Relaxed structures: Cu4Al

Films of Cu4Al were cut with (100), (110) or (101) faces. Each has the bulk's composition, and bare surfaces. Indices refer to the conventional cell of the ordered crystal (I4/m). On the cubic axes of the simpler crystal in which Al and Cu aren't told apart, (100) is of the type {310}, (110) is of the type {210} and (101) is of the type {531}. The in-plane lattice was held at the bulk's, and all atoms relaxed.

Cu4Al (I4/m), relaxed in PBEsol:
{"group": "I4/m", "cell": {"a": 5.732, "c": 3.6}, "sites": [["Al", "2a", 0, 0, 0], ["Cu", "8h", 0.1011, 0.3022, 0.5]]}

The (100) surface of Cu4Al (I4/m), 8.6 Å film, relaxed in r2SCAN:
15
Lattice="5.751 0 0 0 3.6085 0 0 0 20.9942" pbc="T T F"
Cu 0.501 1.804 6.659
Cu 4.609 0 7.134
Al 2.866 1.804 7.552
Cu 1.183 0 8.154
Cu 5.14 1.804 8.799
Cu 3.435 0 9.361
Cu 1.738 1.804 9.901
Al 0 0 10.497
Cu 4.013 1.804 11.093
Cu 2.316 0 11.633
Cu 0.611 1.804 12.195
Cu 4.568 0 12.84
Al 2.885 1.804 13.442
Cu 1.142 0 13.861
Cu 5.25 1.804 14.335

The (100) surface of Cu4Al (I4/m), 8.6 Å film, relaxed in PBEsol:
15
Lattice="5.7324 0 0 0 3.5998 0 0 0 20.9942" pbc="T T F"
Cu 0.501 1.8 6.67
Cu 4.602 0 7.147
Al 2.862 1.8 7.549
Cu 1.18 0 8.165
Cu 5.125 1.8 8.809
Cu 3.426 0 9.365
Cu 1.736 1.8 9.9
Al 0 0 10.497
Cu 3.996 1.8 11.094
Cu 2.307 0 11.629
Cu 0.607 1.8 12.185
Cu 4.553 0 12.829
Al 2.87 1.8 13.445
Cu 1.13 0 13.847
Cu 5.231 1.8 14.324

The (110) surface of Cu4Al (I4/m), 12.2 Å film, relaxed in r2SCAN:
15
Lattice="3.6085 0 0 -1.8043 4.0666 0 0 0 24.3677" pbc="T T F"
Cu 1.804 3.193 6.646
Cu 0 1.622 7.333
Al 1.804 0.018 8.056
Cu 1.804 2.403 8.98
Cu 0 0.801 9.76
Cu 0 3.254 10.522
Cu 1.804 1.628 11.387
Al 0 0 12.184
Cu 0 2.439 12.98
Cu 1.804 0.812 13.846
Cu 1.804 3.266 14.607
Cu 0 1.663 15.387
Al 0 4.048 16.311
Cu 1.804 2.445 17.035
Cu 0 0.874 17.721

The (110) surface of Cu4Al (I4/m), 12.2 Å film, relaxed in PBEsol:
15
Lattice="3.5998 0 0 -1.7999 4.0534 0 0 0 24.3677" pbc="T T F"
Cu 1.8 3.184 6.665
Cu 0 1.617 7.347
Al 1.8 0.022 8.072
Cu 1.8 2.397 8.994
Cu 0 0.802 9.771
Cu 0 3.243 10.528
Cu 1.8 1.623 11.389
Al 0 0 12.184
Cu 0 2.431 12.978
Cu 1.8 0.81 13.84
Cu 1.8 3.252 14.597
Cu 0 1.656 15.374
Al 0 4.032 16.295
Cu 1.8 2.436 17.02
Cu 0 0.87 17.703

The (101) surface of Cu4Al (I4/m), 9.2 Å film, relaxed in r2SCAN:
15
Lattice="4.4489 0.0018 0 -0.7335 4.388 0 0 0 21.5365" pbc="T T F"
Cu 3.02 2.763 6.666
Cu -0.027 0.761 7.155
Al 0.762 3.168 7.631
Cu 2.18 1.128 8.275
Cu 2.949 3.557 8.974
Cu -0.034 1.528 9.552
Cu 0.722 3.907 10.128
Al 2.207 1.9 10.768
Cu 2.957 4.28 11.408
Cu -0.001 2.269 11.985
Cu 1.464 0.242 12.562
Cu 2.233 2.671 13.262
Al 3.652 0.631 13.906
Cu -0.008 3.037 14.382
Cu 1.394 1.036 14.87

The (101) surface of Cu4Al (I4/m), 9.2 Å film, relaxed in PBEsol:
15
Lattice="4.435 0.0013 0 -0.7317 4.3743 0 0 0 21.5365" pbc="T T F"
Cu 3.01 2.751 6.675
Cu -0.032 0.753 7.164
Al 0.761 3.157 7.635
Cu 2.174 1.123 8.283
Cu 2.94 3.546 8.982
Cu -0.035 1.521 9.554
Cu 0.718 3.893 10.129
Al 2.2 1.893 10.768
Cu 2.95 4.267 11.407
Cu -0.001 2.264 11.982
Cu 1.459 0.241 12.554
Cu 2.225 2.664 13.254
Al 3.638 0.63 13.901
Cu -0.004 3.032 14.372
Cu 1.389 1.036 14.861
